Relaxed structures: ScS

A uniaxial stress strained ScS along [110]. Positive strain is tensile. The atoms and the rest of the lattice relaxed, so that the only stress is the imposed one.

ScS (Fm-3m), +0.75% uniaxial strain along [110], relaxed in PBEsol (our DFT code):
{"group": "Immm", "cell": {"a": 3.623, "b": 3.666, "c": 5.145}, "sites": [["S", "2a", 0, 0, 0], ["Sc", "2c", 0, 0, 0.5]]}

ScS (Fm-3m), +0.75% uniaxial strain along [110], relaxed in PBE (VASP):
{"group": "Immm", "cell": {"a": 3.676, "b": 3.719, "c": 5.219}, "sites": [["S", "2a", 0, 0, 0], ["Sc", "2c", 0, 0, 0.5]]}

ScS (Fm-3m), +0.75% uniaxial strain along [110], relaxed in r2SCAN (our DFT code):
{"group": "Immm", "cell": {"a": 3.668, "b": 3.71, "c": 5.206}, "sites": [["S", "2a", 0, 0, 0], ["Sc", "2c", 0, 0, 0.5]]}

ScS (Fm-3m), +1.5% uniaxial strain along [110], relaxed in PBEsol (our DFT code):
{"group": "Immm", "cell": {"a": 3.608, "b": 3.694, "c": 5.143}, "sites": [["S", "2a", 0, 0, 0], ["Sc", "2c", 0, 0, 0.5]]}

ScS (Fm-3m), +1.5% uniaxial strain along [110], relaxed in PBE (VASP):
{"group": "Immm", "cell": {"a": 3.66, "b": 3.747, "c": 5.217}, "sites": [["S", "2a", 0, 0, 0], ["Sc", "2c", 0, 0, 0.5]]}

ScS (Fm-3m), +1.5% uniaxial strain along [110], relaxed in r2SCAN (our DFT code):
{"group": "Immm", "cell": {"a": 3.653, "b": 3.738, "c": 5.204}, "sites": [["S", "2a", 0, 0, 0], ["Sc", "2c", 0, 0, 0.5]]}

ScS (Fm-3m), +2.25% uniaxial strain along [110], relaxed in PBEsol (our DFT code):
{"group": "Immm", "cell": {"a": 3.592, "b": 3.721, "c": 5.141}, "sites": [["S", "2a", 0, 0, 0], ["Sc", "2c", 0, 0, 0.5]]}

ScS (Fm-3m), +2.25% uniaxial strain along [110], relaxed in PBE (VASP):
{"group": "Immm", "cell": {"a": 3.645, "b": 3.775, "c": 5.215}, "sites": [["S", "2a", 0, 0, 0], ["Sc", "2c", 0, 0, 0.5]]}

ScS (Fm-3m), +2.25% uniaxial strain along [110], relaxed in r2SCAN (our DFT code):
{"group": "Immm", "cell": {"a": 3.639, "b": 3.766, "c": 5.202}, "sites": [["S", "2a", 0, 0, 0], ["Sc", "2c", 0, 0, 0.5]]}

ScS (Fm-3m), +2.25% uniaxial strain along [110], other dimensions held, relaxed in PBEsol (our DFT code):
{"group": "Immm", "cell": {"a": 3.639, "b": 3.721, "c": 5.146}, "sites": [["S", "2a", 0, 0, 0], ["Sc", "2c", 0, 0, 0.5]]}

ScS (Fm-3m), +2.25% uniaxial strain along [110], other dimensions held, relaxed in PBE (VASP):
{"group": "Immm", "cell": {"a": 3.692, "b": 3.775, "c": 5.221}, "sites": [["S", "2a", 0, 0, 0], ["Sc", "2c", 0, 0, 0.5]]}

ScS (Fm-3m), +2.25% uniaxial strain along [110], other dimensions held, relaxed in r2SCAN (our DFT code):
{"group": "Immm", "cell": {"a": 3.683, "b": 3.766, "c": 5.208}, "sites": [["S", "2a", 0, 0, 0], ["Sc", "2c", 0, 0, 0.5]]}
